Relaxed structures: La3Cu4Zn7

One point defect at a time was put into La3Cu4Zn7: Cu vacancy (9-fold site); Zn vacancy (next to 3 Cu and 5 Zn). The perfect cell has 28 atoms. Its lattice was held, and the atoms relaxed.

A neutral Cu vacancy (9-fold site) in La3Cu4Zn7 (C2/m), 28-atom cell, relaxed in r2SCAN:
27
Lattice="7.8277 -2.1888 -0.0045 3.0014 2.1888 7.4736 0 -8.7551 0" pbc="T T T"
Zn 2.523 -6.633 0.135
Zn 2.522 -2.125 0.14
Cu 5.062 -2.193 1.145
Cu 5.128 -6.571 1.182
Zn 6.388 -8.742 2.229
La 3.265 -4.386 2.222
Cu 1.063 -6.556 2.255
Zn 6.409 -4.386 2.324
Cu 1.089 -2.21 2.287
La 3.253 -0.001 2.27
Zn 7.919 -2.198 3.089
Zn 7.947 -6.566 3.157
Zn 5.397 -6.564 3.728
Zn 5.378 -2.191 3.717
Zn 2.794 -6.558 4.325
Zn 2.853 -2.206 4.349
Cu 9.702 -6.564 5.19
Zn 4.408 -4.455 5.181
Cu 9.75 -2.197 5.231
Zn 4.415 0.097 5.205
La 7.551 -4.304 5.298
La 7.541 -0.083 5.259
Cu 5.783 -6.568 6.245
Zn 8.277 -6.556 7.324
La 3.001 -6.516 7.439
La 3.137 -2.193 7.426
Zn 8.477 -2.201 7.426

A neutral Cu vacancy (9-fold site) in La3Cu4Zn7 (C2/m), 28-atom cell, relaxed in PBEsol (doubtful: it relaxed to a cell whose proportions differ from the given one's by over 8%):
27
Lattice="7.7307 -2.1696 -0.0254 2.9441 2.1694 7.3849 0 -8.6783 0.0002" pbc="T T T"
Zn 2.507 -6.545 0.129
Zn 2.501 -2.137 0.129
Cu 5.04 -6.511 1.149
Cu 5.005 -2.171 1.131
Zn 6.301 -8.671 2.187
Cu 1.055 -6.497 2.223
La 3.216 -4.342 2.201
La 3.201 -0.004 2.218
Zn 6.32 -4.343 2.276
Cu 1.077 -2.188 2.251
Zn 7.827 -2.174 3.043
Zn 7.848 -6.509 3.107
Zn 5.318 -6.51 3.671
Zn 5.301 -2.168 3.695
Zn 2.744 -6.505 4.262
Zn 2.788 -2.178 4.288
Cu 9.564 -6.507 5.112
Zn 4.344 -4.407 5.125
Cu 9.596 -2.174 5.139
Zn 4.349 0.076 5.134
La 7.448 -4.273 5.216
La 7.442 -0.071 5.183
Cu 5.706 -6.51 6.17
Zn 8.16 -6.502 7.217
La 2.959 -6.475 7.35
La 3.058 -2.177 7.345
Zn 8.325 -2.176 7.309

A neutral Zn vacancy (next to 3 Cu and 5 Zn) in La3Cu4Zn7 (C2/m), 28-atom cell, relaxed in r2SCAN:
27
Lattice="7.8277 -2.1888 -0.0045 3.0014 2.1888 7.4736 0 -8.7551 0" pbc="T T T"
Zn 2.541 -2.158 0.106
Zn 2.514 -6.601 0.164
Cu 5.107 -6.575 1.205
Cu 5.217 -2.168 1.303
Zn 6.415 -8.713 2.204
Cu 1.066 -6.576 2.232
La 3.241 -4.358 2.189
Cu 1.051 -2.176 2.23
Zn 6.391 -4.408 2.264
La 3.272 -0.007 2.3
Zn 7.854 -2.181 3.023
Zn 7.956 -6.567 3.118
Zn 5.397 -6.486 3.753
Zn 5.381 -2.282 3.822
Zn 2.788 -6.526 4.305
Zn 2.819 -2.224 4.338
Cu 9.72 -6.579 5.239
Zn 4.436 -4.387 5.222
Cu 9.726 -2.173 5.168
La 7.489 -0.018 5.213
La 7.611 -4.357 5.26
Cu 5.8 -6.526 6.284
Cu 5.811 -2.234 6.351
La 3.04 -6.602 7.379
Zn 8.302 -6.599 7.351
La 3.036 -2.184 7.438
Zn 8.352 -2.151 7.378

A neutral Zn vacancy (next to 3 Cu and 5 Zn) in La3Cu4Zn7 (C2/m), 28-atom cell, relaxed in PBEsol (doubtful: it relaxed to a cell whose proportions differ from the given one's by over 8%):
27
Lattice="7.7307 -2.1696 -0.0254 2.9441 2.1694 7.3849 0 -8.6783 0.0002" pbc="T T T"
Zn 2.497 -2.139 0.089
Zn 2.497 -6.544 0.159
Cu 5.019 -6.514 1.164
Cu 5.105 -2.154 1.244
Zn 6.322 -8.645 2.168
Cu 1.061 -6.515 2.211
Zn 6.301 -4.365 2.224
La 3.187 -4.32 2.155
Cu 1.046 -2.161 2.199
La 3.223 -0.009 2.265
Zn 7.8 -2.166 3.005
Zn 7.867 -6.507 3.079
Zn 5.325 -6.447 3.686
Zn 5.319 -2.244 3.744
Zn 2.759 -6.474 4.26
Zn 2.782 -2.201 4.286
Cu 9.612 -2.156 5.106
La 7.39 -0.019 5.134
Cu 9.576 -6.522 5.154
Zn 4.369 -4.346 5.155
La 7.507 -4.318 5.184
Cu 5.697 -6.473 6.189
Cu 5.711 -2.212 6.256
Zn 8.157 -6.539 7.237
La 2.966 -6.521 7.323
Zn 8.22 -2.134 7.262
La 2.966 -2.177 7.367
